Relaxed structures: Ag4In

In Ag4In, a fraction x of the In atoms was replaced by Sn. Every composition used one cell of 15 atoms with 3 of these sites, and the atoms and the lattice relaxed.

Ag4In (I4/m), relaxed in PBEsol (VASP):
{"group": "I4/m", "cell": {"a": 6.507, "c": 4.136}, "sites": [["Ag", "8h", 0.1009, 0.6969, 0.5], ["In", "2a", 0, 0, 0]]}

Ag12In2Sn (I4/m), relaxed in PBEsol (VASP):
{"group": "I4/m", "cell": {"a": 6.519, "c": 12.428}, "sites": [["Ag", "8h", 0.1009, 0.303, 0.5], ["Ag", "16i", 0.1018, 0.3041, 0.1673], ["In", "4e", 0, 0, 0.3339], ["Sn", "2a", 0, 0, 0]]}

Ag12InSn2 (I4/m), relaxed in PBEsol (VASP):
{"group": "I4/m", "cell": {"a": 6.544, "c": 12.404}, "sites": [["Ag", "8h", 0.1025, 0.3052, 0], ["Ag", "16i", 0.1014, 0.304, 0.3338], ["In", "2b", 0, 0, 0.5], ["Sn", "4e", 0, 0, 0.1671]]}
